Relaxed structures: Pt3Pd

A uniaxial stress strained Pt3Pd along [100]. Positive strain is tensile. Indices refer to the conventional cell of the ordered crystal (Cmmm). On the cubic axes of the simpler crystal in which Pd and Pt aren't told apart, [100] is of the type <110>. The atoms and the rest of the lattice relaxed, so that the only stress is the imposed one.

Pt3Pd (Cmmm), relaxed in PBEsol (GPAW):
{"group": "Cmmm", "cell": {"a": 5.538, "b": 7.81, "c": 2.755}, "sites": [["Pd", "2a", 0, 0, 0], ["Pt", "2b", 0, 0.5, 0], ["Pt", "4f", 0.25, 0.25, 0.5]]}

Pt3Pd (Cmmm), -1% uniaxial strain along [100], relaxed in PBEsol (GPAW):
{"group": "Cmmm", "cell": {"a": 5.483, "b": 7.855, "c": 2.759}, "sites": [["Pd", "2a", 0, 0, 0], ["Pt", "2b", 0, 0.5, 0], ["Pt", "4f", 0.25, 0.25, 0.5]]}

Pt3Pd (Cmmm), -0.5% uniaxial strain along [100], relaxed in PBEsol (GPAW):
{"group": "Cmmm", "cell": {"a": 5.51, "b": 7.833, "c": 2.757}, "sites": [["Pd", "2a", 0, 0, 0], ["Pt", "2b", 0, 0.5, 0], ["Pt", "4f", 0.25, 0.25, 0.5]]}

Pt3Pd (Cmmm), +0.5% uniaxial strain along [100], relaxed in PBEsol (GPAW):
{"group": "Cmmm", "cell": {"a": 5.566, "b": 7.785, "c": 2.753}, "sites": [["Pd", "2a", 0, 0, 0], ["Pt", "2b", 0, 0.5, 0], ["Pt", "4f", 0.25, 0.25, 0.5]]}

Pt3Pd (Cmmm), +1% uniaxial strain along [100], relaxed in PBEsol (GPAW):
{"group": "Cmmm", "cell": {"a": 5.593, "b": 7.761, "c": 2.751}, "sites": [["Pd", "2a", 0, 0, 0], ["Pt", "2b", 0, 0.5, 0], ["Pt", "4f", 0.25, 0.25, 0.5]]}

Pt3Pd (Cmmm), +1% uniaxial strain along [100], other dimensions held, relaxed in PBEsol (GPAW):
{"group": "Cmmm", "cell": {"a": 5.593, "b": 7.81, "c": 2.755}, "sites": [["Pd", "2a", 0, 0, 0], ["Pt", "2b", 0, 0.5, 0], ["Pt", "4f", 0.25, 0.25, 0.5]]}
